Relaxed structures: Ti4AuInN2

In Ti4AuInN2, one In atom in 4 was replaced by Si or Sn. All runs used one cell of 32 atoms, in which the atoms and the lattice relaxed.

Ti4AuInN2 (P-6m2), relaxed in PBEsol (VASP):
{"group": "P-6m2", "cell": {"a": 3.032, "c": 13.602}, "sites": [["Au", "1a", 0, 0, 0], ["In", "1d", "1/3", "2/3", 0.5], ["N", "2i", "2/3", "1/3", 0.2443], ["Ti", "2g", 0, 0, 0.3253], ["Ti", "2h", "1/3", "2/3", 0.1628]]}

Ti4AuInN2 (P-6m2), relaxed in SG4 (VASP):
{"group": "P-6m2", "cell": {"a": 3.027, "c": 13.634}, "sites": [["Au", "1a", 0, 0, 0], ["In", "1d", "1/3", "2/3", 0.5], ["N", "2i", "2/3", "1/3", 0.2443], ["Ti", "2g", 0, 0, 0.3253], ["Ti", "2h", "1/3", "2/3", 0.1628]]}

Si substituting for In in Ti4AuInN2 (P-6m2), 1 in 4, relaxed in r2SCAN (VASP):
{"group": "P-6m2", "cell": {"a": 6.084, "c": 13.586}, "sites": [["Au", "1c", "1/3", "2/3", 0], ["Au", "3j", 0.3343, 0.1672, 0], ["In", "3k", 0.0032, 0.5016, 0.5], ["N", "2i", "2/3", "1/3", 0.2472], ["N", "6n", 0.166, 0.3321, 0.246], ["Si", "1b", 0, 0, 0.5], ["Ti", "2g", 0, 0, 0.1632], ["Ti", "2h", "1/3", "2/3", 0.3277], ["Ti", "6n", 0.3293, 0.1646, 0.3318], ["Ti", "6n", 0.5006, 0.0011, 0.1639]]}

Si substituting for In in Ti4AuInN2 (P-6m2), 1 in 4, relaxed in PBEsol (VASP):
{"group": "P-6m2", "cell": {"a": 6.024, "c": 13.522}, "sites": [["Au", "1c", "1/3", "2/3", 0], ["Au", "3j", 0.3343, 0.1671, 0], ["In", "3k", 0.0027, 0.5014, 0.5], ["N", "2i", "2/3", "1/3", 0.248], ["N", "6n", 0.1661, 0.3321, 0.2466], ["Si", "1b", 0, 0, 0.5], ["Ti", "2g", 0, 0, 0.1639], ["Ti", "2h", "1/3", "2/3", 0.3278], ["Ti", "6n", 0.3294, 0.1647, 0.3315], ["Ti", "6n", 0.5006, 0.0011, 0.1647]]}

Si substituting for In in Ti4AuInN2 (P-6m2), 1 in 4, relaxed in SG4 (VASP):
{"group": "P-6m2", "cell": {"a": 6.013, "c": 13.554}, "sites": [["Au", "1c", "1/3", "2/3", 0], ["Au", "3j", 0.3342, 0.1671, 0], ["In", "3k", 0.0028, 0.5014, 0.5], ["N", "2i", "2/3", "1/3", 0.248], ["N", "6n", 0.1661, 0.3321, 0.2466], ["Si", "1b", 0, 0, 0.5], ["Ti", "2g", 0, 0, 0.164], ["Ti", "2h", "1/3", "2/3", 0.3278], ["Ti", "6n", 0.3294, 0.1647, 0.3316], ["Ti", "6n", 0.5006, 0.0011, 0.1648]]}

Sn substituting for In in Ti4AuInN2 (P-6m2), 1 in 4, relaxed in r2SCAN (VASP):
{"group": "P-6m2", "cell": {"a": 6.121, "c": 13.661}, "sites": [["Au", "1c", "1/3", "2/3", 0], ["Au", "3j", 0.3337, 0.1668, 0], ["In", "3k", 0.001, 0.5005, 0.5], ["N", "2i", "2/3", "1/3", 0.2436], ["N", "6n", 0.1664, 0.3329, 0.2437], ["Sn", "1b", 0, 0, 0.5], ["Ti", "2g", 0, 0, 0.1619], ["Ti", "2h", "1/3", "2/3", 0.3259], ["Ti", "6n", 0.3336, 0.1668, 0.3267], ["Ti", "6n", 0.5, 0, 0.162]]}

Sn substituting for In in Ti4AuInN2 (P-6m2), 1 in 4, relaxed in PBEsol (VASP):
{"group": "P-6m2", "cell": {"a": 6.063, "c": 13.587}, "sites": [["Au", "1c", "1/3", "2/3", 0], ["Au", "3j", 0.3337, 0.1668, 0], ["In", "3k", 0.0008, 0.5004, 0.5], ["N", "2i", "2/3", "1/3", 0.2443], ["N", "6n", 0.1665, 0.3329, 0.2443], ["Sn", "1b", 0, 0, 0.5], ["Ti", "2g", 0, 0, 0.1627], ["Ti", "2h", "1/3", "2/3", 0.3259], ["Ti", "6n", 0.3335, 0.1667, 0.3266], ["Ti", "6n", 0.5, 0, 0.1629]]}

Sn substituting for In in Ti4AuInN2 (P-6m2), 1 in 4, relaxed in SG4 (VASP):
{"group": "P-6m2", "cell": {"a": 6.053, "c": 13.62}, "sites": [["Au", "1c", "1/3", "2/3", 0], ["Au", "3j", 0.3337, 0.1668, 0], ["In", "3k", 0.0008, 0.5004, 0.5], ["N", "2i", "2/3", "1/3", 0.2443], ["N", "6n", 0.1665, 0.3329, 0.2443], ["Sn", "1b", 0, 0, 0.5], ["Ti", "2g", 0, 0, 0.1627], ["Ti", "2h", "1/3", "2/3", 0.326], ["Ti", "6n", 0.3334, 0.1667, 0.3267], ["Ti", "6n", 0.5, 0, 0.1629]]}
